Relaxed structures: Pd2PtCo3O6

Hydrostatic pressure was applied to Pd2PtCo3O6. The atoms and the lattice relaxed at each pressure.

Pd2PtCo3O6 (C2/m), relaxed in PBE (VASP):
{"group": "C2/m", "cell": {"a": 12.019, "b": 2.858, "c": 8.891, "beta": 124.14}, "sites": [["Co", "2a", 0, 0, 0], ["Co", "4i", 0.1664, 0.5, 0.3327], ["O", "4i", 0.0164, 0.5, 0.8711], ["O", "4i", 0.1496, 0, 0.4626], ["O", "4i", 0.1829, 0, 0.204], ["Pd", "4i", 0.1662, 0.5, 0.8323], ["Pt", "2c", 0, 0, 0.5]]}

Pd2PtCo3O6 (C2/m), at 2.5 GPa, relaxed in PBE (VASP):
{"group": "C2/m", "cell": {"a": 11.994, "b": 2.844, "c": 8.858, "beta": 124.24}, "sites": [["Co", "2a", 0, 0, 0], ["Co", "4i", 0.1665, 0.5, 0.3327], ["O", "4i", 0.0167, 0.5, 0.871], ["O", "4i", 0.1494, 0, 0.4626], ["O", "4i", 0.1831, 0, 0.2039], ["Pd", "4i", 0.1663, 0.5, 0.8325], ["Pt", "2c", 0, 0, 0.5]]}

Pd2PtCo3O6 (C2/m), at 5 GPa, relaxed in PBE (VASP):
{"group": "C2/m", "cell": {"a": 11.97, "b": 2.83, "c": 8.828, "beta": 124.34}, "sites": [["Co", "2a", 0, 0, 0], ["Co", "4i", 0.1665, 0.5, 0.3327], ["O", "4i", 0.0169, 0.5, 0.871], ["O", "4i", 0.1493, 0, 0.4627], ["O", "4i", 0.1833, 0, 0.2038], ["Pd", "4i", 0.1664, 0.5, 0.8327], ["Pt", "2c", 0, 0, 0.5]]}

Pd2PtCo3O6 (C2/m), at 10 GPa, relaxed in PBE (VASP):
{"group": "C2/m", "cell": {"a": 11.928, "b": 2.806, "c": 8.772, "beta": 124.53}, "sites": [["Co", "2a", 0, 0, 0], ["Co", "4i", 0.1665, 0.5, 0.3327], ["O", "4i", 0.0173, 0.5, 0.871], ["O", "4i", 0.1491, 0, 0.4627], ["O", "4i", 0.1836, 0, 0.2036], ["Pd", "4i", 0.1665, 0.5, 0.833], ["Pt", "2c", 0, 0, 0.5]]}
